Relaxed structures: Ge2Si3

In Ge2Si3, every Si atom was replaced by C or Sn. Each began in the structure of Ge2Si3, and the atoms and the lattice relaxed within its symmetry.

Ge2Si3 (R-3m), relaxed in PBE (our DFT code):
{"group": "R-3m", "cell": {"a": 3.942, "c": 48.245}, "sites": [["Ge", "6c", 0, 0, 0.0738], ["Ge", "6c", 0, 0, 0.4742], ["Si", "6c", 0, 0, 0.1241], ["Si", "6c", 0, 0, 0.2764], ["Si", "6c", 0, 0, 0.3254]]}

Ge2Si3 (R-3m), relaxed in optB88-vdW (VASP):
{"group": "R-3m", "cell": {"a": 3.954, "c": 48.39}, "sites": [["Ge", "6c", 0, 0, 0.0737], ["Ge", "6c", 0, 0, 0.4741], ["Si", "6c", 0, 0, 0.124], ["Si", "6c", 0, 0, 0.2766], ["Si", "6c", 0, 0, 0.3255]]}

Ge2C3 (R-3m), unstable to distortion according to a learned potential, relaxed in r2SCAN (our DFT code):
{"group": "R-3m", "cell": {"a": 3.129, "c": 38.518}, "sites": [["C", "6c", 0, 0, 0.1162], ["C", "6c", 0, 0, 0.2866], ["C", "6c", 0, 0, 0.3259], ["Ge", "6c", 0, 0, 0.0651], ["Ge", "6c", 0, 0, 0.4679]]}

Ge2C3 (R-3m), unstable to distortion according to a learned potential, relaxed in PBE (our DFT code):
{"group": "R-3m", "cell": {"a": 3.152, "c": 38.823}, "sites": [["C", "6c", 0, 0, 0.116], ["C", "6c", 0, 0, 0.2869], ["C", "6c", 0, 0, 0.3259], ["Ge", "6c", 0, 0, 0.0649], ["Ge", "6c", 0, 0, 0.4678]]}

Ge2Sn3 (R-3m), relaxed in r2SCAN (our DFT code):
{"group": "R-3m", "cell": {"a": 4.398, "c": 53.902}, "sites": [["Ge", "6c", 0, 0, 0.0787], ["Ge", "6c", 0, 0, 0.4771], ["Sn", "6c", 0, 0, 0.128], ["Sn", "6c", 0, 0, 0.2706], ["Sn", "6c", 0, 0, 0.3232]]}

Ge2Sn3 (R-3m), relaxed in PBE (our DFT code):
{"group": "R-3m", "cell": {"a": 4.459, "c": 54.682}, "sites": [["Ge", "6c", 0, 0, 0.0786], ["Ge", "6c", 0, 0, 0.4771], ["Sn", "6c", 0, 0, 0.128], ["Sn", "6c", 0, 0, 0.2706], ["Sn", "6c", 0, 0, 0.3231]]}

Ge2Sn3 (R-3m), relaxed in optB88-vdW (VASP):
{"group": "R-3m", "cell": {"a": 4.463, "c": 54.731}, "sites": [["Ge", "6c", 0, 0, 0.0785], ["Ge", "6c", 0, 0, 0.477], ["Sn", "6c", 0, 0, 0.1278], ["Sn", "6c", 0, 0, 0.2708], ["Sn", "6c", 0, 0, 0.3232]]}
